Computed properties of Cd3Hg2S4Se (Imm2)

Cd3Hg2S4Se was built from Cd3Zn2S4Se (Imm2; itself made from CdS by substitution) by replacing Zn by Hg.

r2SCAN: meta-GGA DFT (VASP), gave the structure
PBEsol: plane-wave DFT (VASP), relaxed for itself
PET-MAD-S 1.6: machine-learned potential, relaxed for itself

Computing times, on virtual CPUs of a shared Intel Xeon server
Method | k-points | One run
r2SCAN (VASP) | 8×8×8 | not given
r2SCAN (GPAW) | 8×8×8 | 29 min on 8 CPUs
PBEsol (VASP) | 8×8×8 | not given
HSE06 (VASP) | 5×5×5 | not given
PET-MAD-S 1.6 | n/a | under 1 s on 1 CPU
One run is the wall time to compute the 10-atom cell from scratch, at fixed geometry with those k-points, plus any analysis of its bands, orbitals and charges, which differs between methods.

A machine-learned potential finds that this structure, once disturbed, distorts and gains at least 40 meV per atom. The formation energy's elemental references include the S8 molecule. The density of states is a broadened average over interpolated bands, and can be 20% or more from the value at the Fermi level itself.

The crystal is orthorhombic (Imm2). Its primitive cell in extended XYZ format, in Å:
10
Lattice="-3.9008 0 0 0 5.5526 0 1.9504 -2.7763 -9.8048" pbc="T T T"
S -1.95 0 -5.93
S 0 2.776 -7.801
S 0 2.776 -3.886
S -1.95 0 -9.772
Hg -1.95 2.776 -9.715
Hg -1.95 2.776 -5.849
Se -1.95 0 -2.008
Cd -1.95 2.776 -1.954
Cd 0 0 -7.875
Cd 0 0 -4.04

Formation energy (eV/atom): r2SCAN gives −0.424, PBEsol gives −0.322, PET-MAD-S 1.6 gives −0.466
Volume per atom (Å³): r2SCAN gives 21.24, PBEsol gives 20.56, PET-MAD-S 1.6 gives 21.17
Density of states at E_F (states/eV per atom): r2SCAN gives 0.28, PBEsol gives 0.32

It has no band gap in r2SCAN. In GPAW, r2SCAN gives a formation energy of −0.466 eV/atom.

At 0 K, PET-MAD-S 1.6 finds it unstable, with imaginary vibration at the zone centre (down to 103i cm⁻¹).